Tetragonal SrYSn4 from first principles

SrYSn4 was built from SrYGa4 (I-4m2) by replacing Ga by Sn.

How was it computed?
Our DFT code relaxed the cell in r2SCAN, with our DFT code's soft PAW datasets, plane waves to 500 eV, Gaussian smearing of 0.1 eV. A copy was also relaxed with the hybrid HSE06 (our DFT code) and PBEsol (our DFT code).

Computing times, on virtual CPUs of a shared AMD EPYC server
Method | k-points | One run
r2SCAN (our DFT code) | 9×9×9 | 92 s on 1 CPU
PBEsol (our DFT code) | 9×9×9 | 61 s on 1 CPU
r2SCAN+SOC (our DFT code) | 9×9×9 | 1.8 min on 2 CPUs
OFR2 (VASP) | 9×9×9 | not given
HSE06 (our DFT code) | 7×7×7 | 65 s on 8 CPUs
One run is the wall time to compute the 6-atom cell from scratch, at fixed geometry with those k-points, plus any analysis of its bands, orbitals and charges, which differs between methods.

The cell's proportions changed by 27% as it relaxed. A machine-learned potential finds that this structure, once disturbed, distorts and gains at least 38 meV per atom. r2SCAN: This metal's phonons change too much with the k-mesh or smearing to give. HSE06 tends to make a metal's bands too wide and its moments too large, so a GGA is often nearer to measurement. The density of states is a broadened average over interpolated bands, and can be 20% or more from the value at the Fermi level itself.

Where are the atoms?
data_SrYSn4
_symmetry_space_group_name_H-M 'I-4m2'
_symmetry_Int_Tables_number 119
_cell_length_a 4.352
_cell_length_b 4.352
_cell_length_c 19.403
_cell_angle_alpha 90
_cell_angle_beta 90
_cell_angle_gamma 90
loop_
_atom_site_label
_atom_site_fract_x
_atom_site_fract_y
_atom_site_fract_z
Sn1 0 0 0.4162
Sn2 0.5 0 0.1769
Sr1 0 0 0
Y1 0 0.5 0.25

What does the calculation predict?
Property | Method and value
Formation energy (eV/atom) | r2SCAN gives −0.426, HSE06 gives −0.391, PBEsol gives −0.436
Volume per atom (Å³) | r2SCAN gives 30.62, HSE06 gives 30.54, PBEsol gives 29.60
Density of states at E_F (states/eV per atom) | r2SCAN gives 0.40, HSE06 gives 0.36, PBEsol gives 0.45
Highest phonon at Γ (cm⁻¹) | HSE06 gives 183

It has no band gap in r2SCAN, and the states at the Fermi level are mainly Sn p and Y d. It has none in HSE06 either.

What is known of its stability?
At 0 K, r2SCAN finds no imaginary vibration at the zone centre, though HSE06 finds a vibration that is very soft or unstable.